Crystal record: Ga4BAs2Sb3 (Imm2)

Ga4BAs2Sb3 was built from Ga4AlAs2Sb3 (Imm2; itself made from GaSb by substitution) by replacing Al by B.

We optimised the atoms and lattice with plane-wave r2SCAN in VASP, keeping the symmetry. We then ran the hybrid HSE06 (VASP) on the result. For comparison we relaxed it with PBEsol (VASP).

Computing times, on virtual CPUs of a shared Intel Xeon server
Method | k-points | One run
r2SCAN (VASP) | 6×6×6 | not given
r2SCAN (GPAW) | 6×6×6 | 17 min on 8 CPUs
PBEsol (VASP) | 6×6×6 | not given
r2SCAN-L (VASP) | 6×6×6 | not given
HSE06 (VASP) | 3×3×3 | not given
ωB97X (VASP) | 3×3×3 | not given
One run is the wall time to compute the 10-atom cell from scratch, at fixed geometry with those k-points, plus any analysis of its bands, orbitals and charges, which differs between methods.

Spin-orbit coupling is left out of the properties listed below, though the crystal holds Sb.

The crystal is orthorhombic (Imm2). Its primitive cell in fractional coordinates:
a, b, c = 4.078, 5.774, 10.783 Å; α, β, γ = 74.47°, 100.9°, 90°
B 0.5 0.5271 0
Ga 0.0929 0.889 0.1857
Ga 0.9071 0.0748 0.8143
Ga 0.6867 0.3206 0.3734
Ga 0.3133 0.694 0.6266
As 0.5844 0.6524 0.1689
As 0.4156 0.8213 0.8311
Sb 0 0.3046 0
Sb 0.7997 0.4334 0.5995
Sb 0.2003 0.0328 0.4005

At 0 K, the machine-learned potential SevenNet-0+D3(BJ) finds no imaginary vibration in a supercell of 80 atoms.

Property | Method and value
Band gap (eV) | r2SCAN gives 0.47, HSE06 gives 0.92, PBEsol gives 0.11
Formation energy (eV/atom) | r2SCAN gives −0.143, PBEsol gives −0.043
Volume per atom (Å³) | r2SCAN gives 23.99, PBEsol gives 23.73
Harmonic-mean electron mass (m_e) | r2SCAN gives 0.050
Harmonic-mean hole mass (m_e) | r2SCAN gives 0.09

In r2SCAN the gap is direct; the conduction edge is mainly Ga s and As s. ωB97X typically makes a semiconductor's gap 4.2 eV too wide. The hybrid ωB97X in the program VASP disagrees on the band gap, giving 5.53 eV.